Relaxed structures: NaAuO2

Films of NaAuO2 with (100) faces were cut to different thicknesses. Each has the bulk's composition, and bare surfaces. The in-plane lattice was held at the bulk's, and all atoms relaxed.

NaAuO2 (C2/m), relaxed in PBE (GPAW):
{"group": "C2/m", "cell": {"a": 6.815, "b": 3.076, "c": 6.255, "beta": 119.26}, "sites": [["Au", "2a", 0, 0, 0], ["Na", "2c", 0, 0, 0.5], ["O", "4i", 0.0928, 0.5, 0.2492]]}

The (100) surface of NaAuO2 (C2/m), 6.0 Å film, relaxed in PBE (GPAW):
8
Lattice="3.0763 0 0 0 6.2544 0 0 0 17.0698" pbc="T T F"
O 0 2.935 6.647
Au 1.538 1.618 6.966
Na 1.538 4.691 7.242
O 0 0.299 7.356
O 1.538 4.729 9.713
Na 0 0.337 9.828
Au 0 3.41 10.104
O 1.538 2.093 10.422

The (100) surface of NaAuO2 (C2/m), 8.9 Å film, relaxed in PBE (GPAW):
12
Lattice="3.0763 0 0 0 6.2544 0 0 0 20.046" pbc="T T F"
O 0 2.942 6.637
Au 1.538 1.634 6.995
Na 1.538 4.724 7.156
O 0 0.324 7.41
O 1.538 4.63 9.54
Na 0 0.225 10.023
Au 0 3.352 10.023
O 1.538 2.074 10.506
O 0 0.125 12.636
Na 1.538 1.98 12.89
Au 1.538 5.07 13.051
O 0 3.761 13.409

The (100) surface of NaAuO2 (C2/m), 11.9 Å film, relaxed in PBE (GPAW):
16
Lattice="3.0763 0 0 0 6.2544 0 0 0 23.0223" pbc="T T F"
O 0 2.931 6.629
Au 1.538 1.625 6.991
Na 1.538 4.708 7.162
O 0 0.316 7.41
O 1.538 4.612 9.535
Na 0 0.232 9.986
Au 0 3.347 10.056
O 1.538 2.085 10.575
O 0 0.041 12.448
Na 1.538 1.894 13.037
Au 1.538 5.032 12.966
O 0 3.767 13.487
O 1.538 1.81 15.612
Na 0 3.671 15.86
Au 0 0.501 16.031
O 1.538 5.449 16.393
